Relaxed structures: SnSe2

Biaxial strain was applied to SnSe2 in the (0001) plane. Positive strain is tensile. The atoms and the rest of the lattice relaxed, so that the only stress is the imposed one.

SnSe2 (P-3m1), -1.2% biaxial strain in the (0001) plane, relaxed in PBE+D3(BJ) (GPAW):
{"group": "P-3m1", "cell": {"a": 3.789, "c": 6.076}, "sites": [["Se", "2d", "1/3", "2/3", 0.2645], ["Sn", "1a", 0, 0, 0]]}

SnSe2 (P-3m1), +1.2% biaxial strain in the (0001) plane, relaxed in PBE+D3(BJ) (GPAW):
{"group": "P-3m1", "cell": {"a": 3.881, "c": 5.913}, "sites": [["Se", "2d", "1/3", "2/3", 0.2666], ["Sn", "1a", 0, 0, 0]]}

SnSe2 (P-3m1), +2.4% biaxial strain in the (0001) plane, relaxed in PBE+D3(BJ) (GPAW):
{"group": "P-3m1", "cell": {"a": 3.927, "c": 5.816}, "sites": [["Se", "2d", "1/3", "2/3", 0.2684], ["Sn", "1a", 0, 0, 0]]}

SnSe2 (P-3m1), +2.4% biaxial strain in the (0001) plane, other dimensions held, relaxed in PBE+D3(BJ) (GPAW):
{"group": "P-3m1", "cell": {"a": 3.927, "c": 5.999}, "sites": [["Se", "2d", "1/3", "2/3", 0.2612], ["Sn", "1a", 0, 0, 0]]}
